Relaxed structures: BaTeSe2

One point defect at a time was put into BaTeSe2: Se vacancy; Te-on-Se antisite; Ba vacancy. The perfect cell has 32 atoms. Its lattice was held, and the atoms relaxed.

BaTeSe2 (C2/c), relaxed in rev-vdW-DF2 (CP2K):
{"group": "C2/c", "cell": {"a": 7.126, "b": 9.728, "c": 7.536, "beta": 100.91}, "sites": [["Ba", "4e", 0, 0.2962, 0.75], ["Se", "8f", 0.2449, 0.0582, 0.5506], ["Te", "4e", 0, 0.2747, 0.25]]}

A neutral Se vacancy in BaTeSe2 (C2/c), 32-atom cell, relaxed in PBEsol (our DFT code):
31
Lattice="0 -9.4373 0 -6.7658 -4.7186 5.609 -7.9078 4.7186 -8.2966" pbc="T T T"
Se -7.331 -5.204 -6.759
Se -8.07 0.564 -6.45
Se -10.947 -4.196 -5.613
Te -5.819 2.603 -5.362
Ba -5.882 -2.711 -5.271
Ba -9.313 -6.652 -4.305
Te -9.392 -2.589 -4.257
Se -4.303 -5.243 -3.949
Te -13.013 -6.892 -3.213
Ba -12.889 -2.838 -3.249
Se -7.182 -0.537 -3.204
Se -7.817 -4.17 -2.87
Se -11.277 -5.445 -1.915
Te -5.573 -2.122 -1.851
Ba -5.667 -7.449 -1.837
Te -9.284 -7.603 -0.838
Se -3.323 -4.145 -0.848
Ba -9.077 -1.883 -0.747
Se -3.973 -0.518 -0.559
Se -6.823 -5.183 0.274
Ba -1.801 -6.673 0.544
Te -1.727 -2.559 0.475
Se -7.47 -8.893 0.568
Se -10.436 -4.133 1.319
Te -5.319 -6.783 1.603
Ba -5.227 -2.755 1.605
Ba -8.823 -6.645 2.53
Te -8.847 -12.009 2.684
Se -3.636 -5.248 2.96
Se -6.587 -10.005 3.691
Se -7.262 -4.181 4

A neutral Se vacancy in BaTeSe2 (C2/c), 32-atom cell, relaxed in r2SCAN (our DFT code):
31
Lattice="0 -10.1135 0 -6.7936 -5.0568 5.3286 -8.8029 5.0568 -8.9222" pbc="T T T"
Se -7.803 -5.715 -7.248
Se -9.127 0.724 -7.044
Se -11.55 -4.354 -6.297
Te -6.41 2.804 -5.789
Ba -6.475 -3.128 -5.697
Ba -9.991 -6.885 -4.921
Te -10.114 -2.763 -4.885
Se -5.002 -5.736 -4.346
Te -13.871 -7.405 -4.051
Ba -13.729 -3.234 -4.031
Se -7.488 -0.677 -3.659
Se -8.664 -4.304 -3.432
Se -12.239 -5.978 -2.676
Ba -6.061 -8.192 -2.2
Te -6.011 -2.222 -2.223
Te -9.81 -8.116 -1.387
Ba -9.6 -1.783 -1.283
Se -3.253 -4.314 -0.981
Se -4.481 -0.683 -0.88
Se -6.884 -5.703 -0.089
Se -8.108 -9.407 0.084
Ba -1.846 -6.934 0.44
Te -1.754 -2.777 0.408
Se -10.64 -4.278 0.783
Te -5.485 -7.284 1.338
Ba -5.418 -3.161 1.326
Ba -9.15 -6.928 2.02
Te -9.139 -12.888 2.219
Se -3.962 -5.771 2.764
Se -6.443 -10.83 3.462
Se -7.666 -4.359 3.594

A neutral Se vacancy in BaTeSe2 (C2/c), 32-atom cell, relaxed in rev-vdW-DF2 (CP2K):
31
Lattice="0 -9.7277 0 -6.9078 -4.8639 5.6509 -8.2241 4.8639 -8.5398" pbc="T T T"
Se -7.567 -5.367 -6.953
Se -8.41 0.594 -6.647
Se -11.291 -4.308 -5.826
Te -6.036 2.682 -5.528
Ba -6.093 -2.836 -5.424
Ba -9.622 -6.811 -4.473
Te -9.712 -2.655 -4.43
Se -4.502 -5.419 -4.062
Te -13.417 -7.119 -3.408
Ba -13.308 -2.95 -3.444
Se -7.39 -0.558 -3.349
Se -8.114 -4.281 -3.002
Se -11.674 -5.62 -2.068
Ba -5.845 -7.719 -1.932
Te -5.759 -2.182 -1.942
Te -9.567 -7.857 -0.953
Se -3.39 -4.263 -0.895
Ba -9.364 -1.884 -0.862
Se -4.125 -0.543 -0.618
Se -6.991 -5.362 0.209
Se -7.711 -9.17 0.501
Ba -1.842 -6.843 0.537
Te -1.765 -2.636 0.465
Se -10.695 -4.251 1.225
Te -5.449 -6.991 1.577
Ba -5.367 -2.874 1.581
Ba -9.065 -6.824 2.465
Te -9.081 -12.381 2.64
Se -3.755 -5.412 2.998
Se -6.708 -10.325 3.708
Se -7.472 -4.305 3.994

A neutral Te-on-Se antisite in BaTeSe2 (C2/c), 32-atom cell, relaxed in PBEsol (our DFT code):
32
Lattice="0 -9.4373 0 -6.7658 -4.7186 5.609 -7.9078 4.7186 -8.2966" pbc="T T T"
Se -7.438 -5.261 -6.699
Se -8.081 0.554 -6.419
Se -10.98 -4.159 -5.663
Te -5.862 2.571 -5.356
Ba -5.874 -2.72 -5.34
Ba -9.359 -6.6 -4.334
Te -9.375 -2.614 -4.277
Se -4.266 -5.264 -4.054
Te -12.944 -6.811 -3.239
Ba -12.909 -2.781 -3.211
Se -7.171 -0.553 -3.17
Se -7.753 -4.191 -2.955
Te -10.758 -9.057 -2.382
Ba -5.594 -7.459 -1.867
Se -11.314 -5.272 -1.884
Te -5.543 -2.124 -1.861
Te -9.102 -7.351 -0.812
Se -3.362 -4.162 -0.776
Ba -9.034 -2.087 -0.761
Se -3.979 -0.523 -0.517
Se -6.872 -5.235 0.266
Se -7.521 -8.911 0.549
Ba -1.763 -6.655 0.54
Te -1.756 -2.57 0.534
Se -10.42 -4.194 1.373
Te -5.29 -6.807 1.612
Ba -5.281 -2.731 1.62
Te -8.826 -12.016 2.689
Ba -8.793 -6.693 2.676
Se -3.68 -5.228 3
Se -6.645 -9.929 3.693
Se -7.233 -4.162 4.026

A neutral Te-on-Se antisite in BaTeSe2 (C2/c), 32-atom cell, relaxed in r2SCAN (our DFT code):
32
Lattice="0 -10.1135 0 -6.7936 -5.0568 5.3286 -8.8029 5.0568 -8.9222" pbc="T T T"
Se -7.972 -5.753 -7.223
Se -9.129 0.721 -7.08
Se -11.612 -4.332 -6.363
Ba -6.508 -3.147 -5.78
Te -6.505 2.805 -5.804
Ba -10.128 -6.885 -4.978
Te -10.136 -2.815 -4.908
Se -5.001 -5.766 -4.416
Te -13.782 -7.296 -4.049
Ba -13.759 -3.165 -4.03
Se -7.46 -0.719 -3.601
Se -8.642 -4.371 -3.514
Te -11.193 -9.572 -2.97
Se -12.288 -5.767 -2.631
Ba -5.997 -8.214 -2.224
Te -5.932 -2.248 -2.22
Te -9.649 -7.889 -1.373
Ba -9.554 -1.995 -1.285
Se -3.311 -4.339 -0.96
Se -4.477 -0.684 -0.81
Se -6.93 -5.738 -0.066
Se -8.161 -9.411 0.06
Ba -1.813 -6.916 0.445
Te -1.81 -2.794 0.43
Se -10.616 -4.376 0.841
Te -5.444 -7.273 1.348
Ba -5.454 -3.141 1.345
Te -9.129 -12.932 2.236
Ba -9.096 -6.947 2.213
Se -3.955 -5.723 2.763
Se -6.471 -10.785 3.473
Se -7.627 -4.348 3.635

A neutral Te-on-Se antisite in BaTeSe2 (C2/c), 32-atom cell, relaxed in rev-vdW-DF2 (CP2K):
32
Lattice="0 -9.7277 0 -6.9078 -4.8639 5.6509 -8.2241 4.8639 -8.5398" pbc="T T T"
Se -7.689 -5.439 -6.907
Se -8.421 0.576 -6.625
Se -11.327 -4.292 -5.884
Ba -6.103 -2.846 -5.504
Te -6.093 2.639 -5.516
Ba -9.676 -6.776 -4.51
Te -9.691 -2.712 -4.466
Se -4.472 -5.441 -4.175
Te -13.352 -7.029 -3.418
Ba -13.331 -2.908 -3.414
Se -7.377 -0.576 -3.316
Se -8.05 -4.316 -3.083
Te -11.062 -9.292 -2.513
Ba -5.777 -7.725 -1.956
Se -11.705 -5.431 -2.033
Te -5.729 -2.185 -1.951
Te -9.378 -7.553 -0.922
Ba -9.312 -2.092 -0.871
Se -3.435 -4.281 -0.835
Se -4.135 -0.547 -0.568
Se -7.026 -5.398 0.212
Se -7.775 -9.167 0.477
Ba -1.809 -6.827 0.528
Te -1.806 -2.657 0.525
Se -10.675 -4.312 1.283
Te -5.43 -7.019 1.593
Ba -5.41 -2.852 1.608
Ba -9.027 -6.859 2.635
Te -9.056 -12.387 2.652
Se -3.778 -5.406 3
Se -6.77 -10.25 3.7
Se -7.436 -4.283 4.031

A neutral Ba vacancy in BaTeSe2 (C2/c), 32-atom cell, relaxed in PBEsol (our DFT code):
{"group": "C2", "cell": {"a": 17.577, "b": 9.437, "c": 13.952, "beta": 124.96}, "sites": [["Ba", "2b", 0, 0.3326, 0.5], ["Ba", "4c", 0.0025, 0.8363, 0.7529], ["Ba", "4c", 0.2449, 0.4134, 0.3669], ["Ba", "4c", 0.2484, 0.9174, 0.1268], ["Se", "4c", 0.0956, 0.5634, 0.4182], ["Se", "4c", 0.1029, 0.0742, 0.182], ["Se", "4c", 0.1041, 0.0693, 0.6787], ["Se", "4c", 0.1051, 0.5641, 0.9274], ["Se", "4c", 0.1449, 0.6849, 0.1974], ["Se", "4c", 0.1464, 0.6844, 0.7009], ["Se", "4c", 0.1522, 0.1797, 0.4523], ["Se", "4c", 0.1556, 0.1757, 0.9439], ["Te", "2a", 0, 0.9158, 0], ["Te", "2b", 0, 0.902, 0.5], ["Te", "4c", 0.0023, 0.3918, 0.7589], ["Te", "4c", 0.2444, 0.3486, 0.1179], ["Te", "4c", 0.2452, 0.8551, 0.372]]}

A neutral Ba vacancy in BaTeSe2 (C2/c), 32-atom cell, relaxed in r2SCAN (our DFT code):
{"group": "C2", "cell": {"a": 17.268, "b": 10.114, "c": 14.392, "beta": 120.08}, "sites": [["Ba", "2a", 0, 0.0589, 0], ["Ba", "4c", 0.0038, 0.5645, 0.2544], ["Ba", "4c", 0.2464, 0.1873, 0.8723], ["Ba", "4c", 0.2472, 0.685, 0.6255], ["Se", "4c", 0.0733, 0.3036, 0.9032], ["Se", "4c", 0.0818, 0.8103, 0.6619], ["Se", "4c", 0.0864, 0.8046, 0.1621], ["Se", "4c", 0.0924, 0.3077, 0.4161], ["Se", "4c", 0.1617, 0.4415, 0.7114], ["Se", "4c", 0.1683, 0.9434, 0.9656], ["Se", "4c", 0.1708, 0.445, 0.2193], ["Se", "4c", 0.1717, 0.9364, 0.4614], ["Te", "2a", 0, 0.6524, 0], ["Te", "2b", 0, 0.6619, 0.5], ["Te", "4c", 0.0022, 0.1525, 0.2619], ["Te", "4c", 0.2405, 0.0938, 0.6175], ["Te", "4c", 0.2455, 0.5964, 0.8717]]}

A neutral Ba vacancy in BaTeSe2 (C2/c), 32-atom cell, relaxed in rev-vdW-DF2 (CP2K):
{"group": "C2", "cell": {"a": 17.849, "b": 9.728, "c": 14.252, "beta": 123.98}, "sites": [["Ba", "2a", 0, 0.0786, 0], ["Ba", "4c", 0.0032, 0.5819, 0.2537], ["Ba", "4c", 0.2445, 0.1675, 0.867], ["Ba", "4c", 0.2497, 0.6704, 0.6266], ["Se", "4c", 0.0917, 0.3125, 0.9157], ["Se", "4c", 0.1009, 0.8241, 0.6803], ["Se", "4c", 0.1011, 0.3134, 0.4286], ["Se", "4c", 0.1015, 0.8179, 0.1766], ["Se", "4c", 0.1469, 0.4353, 0.6972], ["Se", "4c", 0.1495, 0.4347, 0.2028], ["Se", "4c", 0.155, 0.931, 0.9551], ["Se", "4c", 0.1566, 0.9259, 0.4462], ["Te", "2a", 0, 0.6517, 0], ["Te", "2b", 0, 0.6686, 0.5], ["Te", "4c", 0.0014, 0.1434, 0.2613], ["Te", "4c", 0.2427, 0.0969, 0.6175], ["Te", "4c", 0.2442, 0.6041, 0.8704]]}
